Relaxed structures: Sc2Ge2O7

In Sc2Ge2O7, one Ge atom in 6 was replaced by C, W or Re. All runs used one cell of 33 atoms, in which the atoms and the lattice relaxed.

C substituting for Ge in Sc2Ge2O7 (C2/m), 1 in 6, relaxed in HSE06:
33
Lattice="-5.4458 0 -4.6911 -4.2735 -4.3135 4.6804 -4.2735 4.3135 4.6804" pbc="T T T"
C -4.445 0 -2.84
O -5.837 0 -2.657
Ge -7.449 0 -1.938
O -3.769 0 -1.607
O -7.746 -1.418 -0.93
O -7.746 1.418 -0.93
Sc -9.722 -1.711 0.026
Sc -9.722 1.711 0.026
Sc -6.485 -2.701 0.08
Sc -6.485 2.701 0.08
O -5.141 -1.432 0.983
O -5.141 1.432 0.983
O -8.417 -3.155 1.085
O -8.417 3.155 1.085
O -9.476 0 1.22
O -2.899 0 1.234
Ge -5.402 0 1.943
O -7.081 0 2.289
Ge -8.736 0 2.811
O -10.891 0 3.381
O -4.596 0 3.483
O -5.668 -2.861 3.682
O -8.878 -1.48 3.704
O -8.878 1.48 3.704
O -5.668 2.861 3.682
Sc -7.565 -2.703 4.581
Sc -7.565 2.703 4.581
O -6.251 -1.453 5.626
O -6.251 1.453 5.626
O -10.16 0 5.86
Ge -6.38 0 6.579
Ge -9.586 0 7.475
O -7.872 0 7.453

C substituting for Ge in Sc2Ge2O7 (C2/m), 1 in 6, relaxed in PBEsol:
33
Lattice="-5.4359 0 -4.7142 -4.2411 -4.3051 4.6749 -4.2411 4.3051 4.6749" pbc="T T T"
C -4.423 0 -2.855
O -5.836 0 -2.744
Ge -7.434 0 -1.958
O -3.775 0 -1.609
O -7.73 -1.427 -0.945
O -7.73 1.427 -0.945
Sc -9.681 -1.729 0
Sc -9.681 1.729 0
Sc -6.455 -2.684 0.08
Sc -6.455 2.684 0.08
O -5.099 -1.451 0.985
O -5.099 1.451 0.985
O -8.349 -3.139 1.065
O -8.349 3.139 1.065
O -9.515 0 1.2
O -2.911 0 1.235
Ge -5.373 0 1.936
O -7.097 0 2.107
Ge -8.714 0 2.788
O -10.8 0 3.383
O -4.6 0 3.504
O -5.631 -2.842 3.662
O -8.818 -1.502 3.674
O -8.818 1.502 3.674
O -5.631 2.842 3.662
Sc -7.516 -2.704 4.571
Sc -7.516 2.704 4.571
O -6.216 -1.478 5.621
O -6.216 1.478 5.621
O -10.071 0 5.828
Ge -6.284 0 6.569
Ge -9.492 0 7.451
O -7.768 0 7.507

C substituting for Ge in Sc2Ge2O7 (C2/m), 1 in 6, relaxed in r2SCAN:
33
Lattice="-5.4663 0 -4.6977 -4.2804 -4.304 4.6764 -4.2804 4.304 4.6764" pbc="T T T"
C -4.453 0 -2.846
O -5.863 0 -2.705
Ge -7.469 0 -1.957
O -3.797 0 -1.602
O -7.77 -1.419 -0.948
O -7.77 1.419 -0.948
Sc -9.747 -1.715 0.015
Sc -9.747 1.715 0.015
Sc -6.503 -2.686 0.075
Sc -6.503 2.686 0.075
O -5.151 -1.434 0.989
O -5.151 1.434 0.989
O -8.421 -3.14 1.075
O -8.421 3.14 1.075
O -9.491 0 1.2
O -2.908 0 1.226
Ge -5.419 0 1.948
O -7.099 0 2.293
Ge -8.764 0 2.797
O -10.913 0 3.371
O -4.606 0 3.486
O -5.688 -2.845 3.667
O -8.907 -1.49 3.681
O -8.907 1.49 3.681
O -5.688 2.845 3.667
Sc -7.583 -2.693 4.574
Sc -7.583 2.693 4.574
O -6.269 -1.453 5.63
O -6.269 1.453 5.63
O -10.168 0 5.846
Ge -6.402 0 6.586
Ge -9.603 0 7.465
O -7.884 0 7.487

W substituting for Ge in Sc2Ge2O7 (C2/m), 1 in 6, spin-polarized, relaxed in HSE06:
33
Lattice="-5.4603 0 -4.8546 -4.3399 -4.3769 4.9069 -4.3399 4.3769 4.9069" pbc="T T T"
W -4.146 0 -2.915
O -5.926 0 -2.191
Ge -7.606 0 -1.923
O -3.552 0 -1.097
O -7.899 -1.452 -0.992
O -7.899 1.452 -0.992
Sc -6.543 -2.665 -0.017
Sc -6.543 2.665 -0.017
O -8.432 -2.787 0.975
O -5.203 -1.462 1.032
O -5.203 1.462 1.032
O -8.432 2.787 0.975
O -9.606 0 1.428
O -2.971 0 1.388
Ge -5.431 0 1.982
O -7.122 0 2.318
Ge -8.717 0 2.958
O -11.233 0 3.646
O -4.705 0 3.584
O -5.633 -2.937 3.921
O -8.926 -1.443 3.939
O -8.926 1.443 3.939
O -5.633 2.937 3.921
Sc -4.362 -1.629 4.883
Sc -4.362 1.629 4.883
Sc -7.611 -2.722 4.991
Sc -7.611 2.722 4.991
O -6.26 -1.464 5.917
O -6.26 1.464 5.917
O -10.711 0 6.337
Ge -6.459 0 6.869
O -8.182 0 7.146
Ge -9.749 0 7.857

W substituting for Ge in Sc2Ge2O7 (C2/m), 1 in 6, spin-polarized, relaxed in PBEsol:
33
Lattice="-5.4547 0 -4.8771 -4.3085 -4.3632 4.8992 -4.3085 4.3632 4.8992" pbc="T T T"
W -4.148 0 -2.917
O -5.899 0 -2.154
Ge -7.608 0 -1.941
O -3.522 0 -1.122
O -7.888 -1.467 -1.009
O -7.888 1.467 -1.009
Sc -6.522 -2.66 -0.022
Sc -6.522 2.66 -0.022
O -8.401 -2.769 0.979
O -5.162 -1.484 1.019
O -5.162 1.484 1.019
O -8.401 2.769 0.979
O -9.639 0 1.426
O -2.973 0 1.375
Ge -5.385 0 1.959
O -7.118 0 2.156
Ge -8.669 0 2.928
O -4.697 0 3.591
O -11.186 0 3.654
O -5.597 -2.916 3.902
O -8.87 -1.453 3.91
O -8.87 1.453 3.91
O -5.597 2.916 3.902
Sc -4.337 -1.639 4.878
Sc -4.337 1.639 4.878
Sc -7.562 -2.702 4.967
Sc -7.562 2.702 4.967
O -6.207 -1.496 5.912
O -6.207 1.496 5.912
O -10.66 0 6.308
Ge -6.354 0 6.858
O -8.111 0 7.065
Ge -9.666 0 7.823

W substituting for Ge in Sc2Ge2O7 (C2/m), 1 in 6, spin-polarized, relaxed in r2SCAN:
33
Lattice="-5.4825 0 -4.8574 -4.3508 -4.358 4.9021 -4.3508 4.358 4.9021" pbc="T T T"
W -4.203 0 -2.9
O -5.921 0 -2.026
Ge -7.633 0 -1.92
O -3.549 0 -1.101
O -7.949 -1.464 -1.01
O -7.949 1.464 -1.01
Sc -6.561 -2.645 -0.026
Sc -6.561 2.645 -0.026
O -8.454 -2.77 0.986
O -5.2 -1.463 1.037
O -5.2 1.463 1.037
O -8.454 2.77 0.986
O -9.636 0 1.41
O -2.917 0 1.367
Ge -5.452 0 1.981
O -7.151 0 2.269
Ge -8.74 0 2.932
O -11.29 0 3.643
O -4.725 0 3.579
O -5.652 -2.915 3.893
O -8.954 -1.442 3.916
O -8.954 1.442 3.916
O -5.652 2.915 3.893
Sc -4.375 -1.631 4.878
Sc -4.375 1.631 4.878
Sc -7.626 -2.701 4.98
Sc -7.626 2.701 4.98
O -6.267 -1.468 5.924
O -6.267 1.468 5.924
O -10.762 0 6.31
Ge -6.489 0 6.87
O -8.223 0 7.087
Ge -9.786 0 7.822

Re substituting for Ge in Sc2Ge2O7 (C2/m), 1 in 6, spin-polarized, relaxed in HSE06:
33
Lattice="-5.4765 0 -4.8697 -4.2744 -4.3964 4.8352 -4.2744 4.3964 4.8352" pbc="T T T"
Re -4.128 0 -3.027
O -6.071 0 -2.947
Ge -7.532 0 -2.05
O -3.51 0 -1.214
O -7.764 -1.429 -1.058
O -7.764 1.429 -1.058
Sc -6.504 -2.698 -0.04
Sc -6.504 2.698 -0.04
O -8.385 -2.732 0.987
O -5.176 -1.485 0.969
O -5.176 1.485 0.969
O -8.385 2.732 0.987
O -9.519 0 1.351
O -3.147 0 1.408
Ge -5.279 0 1.921
O -6.99 0 2.272
Ge -8.595 0 2.858
O -11.155 0 3.555
O -4.652 0 3.58
O -8.835 -1.435 3.847
O -8.835 1.435 3.847
O -5.579 -2.924 3.9
O -5.579 2.924 3.9
Sc -4.306 -1.616 4.849
Sc -4.306 1.616 4.849
Sc -7.535 -2.709 4.876
Sc -7.535 2.709 4.876
O -6.206 -1.455 5.849
O -6.206 1.455 5.849
O -10.596 0 6.262
Ge -6.399 0 6.814
O -8.1 0 7.132
Ge -9.684 0 7.807

Re substituting for Ge in Sc2Ge2O7 (C2/m), 1 in 6, spin-polarized, relaxed in PBEsol:
33
Lattice="-5.4667 0 -4.919 -4.2127 -4.4006 4.8231 -4.2127 4.4006 4.8231" pbc="T T T"
Re -4.099 0 -3.07
O -6.032 0 -3.038
Ge -7.501 0 -2.112
O -3.388 0 -1.313
O -7.721 -1.441 -1.107
O -7.721 1.441 -1.107
Sc -6.472 -2.716 -0.061
Sc -6.472 2.716 -0.061
O -5.125 -1.504 0.93
O -5.125 1.504 0.93
O -8.342 -2.71 0.981
O -8.342 2.71 0.981
O -9.505 0 1.302
O -3.126 0 1.372
Ge -5.221 0 1.882
O -6.967 0 2.113
Ge -8.542 0 2.809
O -11.005 0 3.509
O -4.619 0 3.565
O -8.735 -1.448 3.808
O -8.735 1.448 3.808
O -5.508 -2.894 3.902
O -5.508 2.894 3.902
Sc -7.441 -2.678 4.848
Sc -4.24 -1.616 4.828
Sc -4.24 1.616 4.828
Sc -7.441 2.678 4.848
O -6.134 -1.474 5.836
O -6.134 1.474 5.836
O -10.467 0 6.197
Ge -6.273 0 6.807
O -7.979 0 7.162
Ge -9.593 0 7.801

Re substituting for Ge in Sc2Ge2O7 (C2/m), 1 in 6, spin-polarized, relaxed in r2SCAN:
33
Lattice="-5.4987 0 -4.881 -4.2756 -4.3861 4.8282 -4.2756 4.3861 4.8282" pbc="T T T"
O -6.093 0 -2.999
Re -4.149 0 -3.027
Ge -7.55 0 -2.076
O -3.554 0 -1.213
O -7.783 -1.429 -1.078
O -7.783 1.429 -1.078
Sc -6.525 -2.695 -0.039
Sc -6.525 2.695 -0.039
O -8.405 -2.708 0.998
O -5.182 -1.495 0.975
O -5.182 1.495 0.975
O -8.405 2.708 0.998
O -9.556 0 1.34
O -3.153 0 1.402
Ge -5.289 0 1.917
O -7.014 0 2.221
Ge -8.609 0 2.836
O -11.187 0 3.547
O -4.672 0 3.579
O -8.85 -1.435 3.828
O -8.85 1.435 3.828
O -5.582 -2.916 3.882
O -5.582 2.916 3.882
Sc -4.306 -1.619 4.84
Sc -4.306 1.619 4.84
Sc -7.545 -2.696 4.864
Sc -7.545 2.696 4.864
O -6.2 -1.464 5.844
O -6.2 1.464 5.844
O -10.607 0 6.254
Ge -6.378 0 6.804
O -8.092 0 7.081
Ge -9.664 0 7.778
